Relaxed structures: Bi2InSbTe6

One point defect at a time was put into a sheet of Bi2InSbTe6: Sb-on-Te antisite (next to 1 Bi and 2 In); Sb-on-Te antisite (next to 2 Bi and 1 Sb); Te vacancy (next to 1 Bi and 2 Sb). The perfect cell has 20 atoms. Its lattice was held, and the atoms relaxed.

A sheet of Bi2InSbTe6, relaxed in PBE (VASP):
20
Lattice="-4.3766 7.5703 0 -4.3766 -7.5703 0 0 0 20.3935" pbc="T T F"
Te -6.565 -1.214 6.464
Te -2.188 -1.214 6.464
Te -4.377 -5.149 6.586
Te -4.377 2.421 6.586
Bi -4.377 -2.543 8.118
Bi -4.377 5.027 8.118
In -6.565 1.235 8.164
In -2.188 1.235 8.164
Te -4.377 -7.497 10.126
Te -4.377 0.073 10.126
Te -6.565 3.732 10.18
Te -2.188 3.732 10.18
Bi -4.377 -5.049 12.197
Sb -6.565 -1.225 12.182
Sb -2.188 -1.225 12.182
Bi -4.377 2.521 12.197
Te -4.377 -2.398 13.859
Te -6.565 1.182 13.936
Te -2.188 1.182 13.936
Te -4.377 5.173 13.859

A neutral Sb-on-Te antisite (next to 1 Bi and 2 In) in a sheet of Bi2InSbTe6, 20-atom cell, spin-polarized, relaxed in PBE (VASP):
20
Lattice="-4.3766 7.5703 0 -4.3766 -7.5703 0 0 0 20.3935" pbc="T T F"
Te -6.498 -1.535 6.342
Te -2.255 -1.535 6.342
Te -4.377 2.448 6.438
Sb -4.377 -5.371 6.907
In -6.382 0.897 7.907
In -2.371 0.897 7.907
Bi -4.377 4.961 8.136
Bi -4.377 -2.712 8.246
Te -4.377 0.265 10.047
Te -4.377 -7.379 10.07
Te -6.602 -3.627 10.327
Te -2.152 -3.627 10.327
Sb -6.626 -1.151 12.119
Sb -2.127 -1.151 12.119
Bi -4.377 -4.942 12.304
Bi -4.377 2.604 12.34
Te -4.377 -2.22 13.811
Te -4.377 5.331 13.879
Te -6.582 1.352 14.026
Te -2.172 1.352 14.026

A neutral Sb-on-Te antisite (next to 2 Bi and 1 Sb) in a sheet of Bi2InSbTe6, 20-atom cell, relaxed in PBE (VASP):
20
Lattice="-4.3766 7.5703 0 -4.3766 -7.5703 0 0 0 20.3935" pbc="T T F"
Te -4.351 -4.619 6.03
Te -4.402 2.951 6.03
Te -2.188 -0.951 6.651
Te -6.565 -0.941 6.652
In -2.188 1.765 7.428
In -6.565 1.779 7.498
Bi -4.405 -2.429 8.281
Bi -4.348 5.141 8.281
Te -2.188 3.31 9.833
Te -6.565 3.355 9.957
Te -4.399 -0.238 10.508
Te -4.354 7.332 10.508
Sb -2.188 -1.385 12.29
Bi -4.307 -5.207 12.434
Sb -6.565 -1.311 12.427
Bi -4.446 2.364 12.434
Te -2.188 0.966 14.016
Te -4.379 -2.682 14.107
Te -4.374 4.888 14.107
Sb -6.565 1.051 14.152

A neutral Te vacancy (next to 1 Bi and 2 Sb) in a sheet of Bi2InSbTe6, 20-atom cell, relaxed in PBE (VASP):
19
Lattice="-4.3766 7.5703 0 -4.3766 -7.5703 0 0 0 20.3935" pbc="T T F"
Te -4.377 -4.816 6.243
Te -4.377 2.682 6.218
Te -6.606 -1.067 6.69
Te -2.148 -1.067 6.69
In -6.556 1.611 7.74
In -2.197 1.611 7.74
Bi -4.377 -2.445 8.296
Bi -4.377 5.055 8.311
Te -6.594 3.39 10.079
Te -2.159 3.39 10.079
Te -4.377 -0.089 10.342
Te -4.377 7.445 10.464
Sb -6.653 -1.32 12.132
Sb -2.101 -1.32 12.132
Bi -4.377 -5.002 12.367
Bi -4.377 2.423 12.372
Te -6.621 1.037 13.939
Te -2.133 1.037 13.939
Te -4.377 4.986 13.99
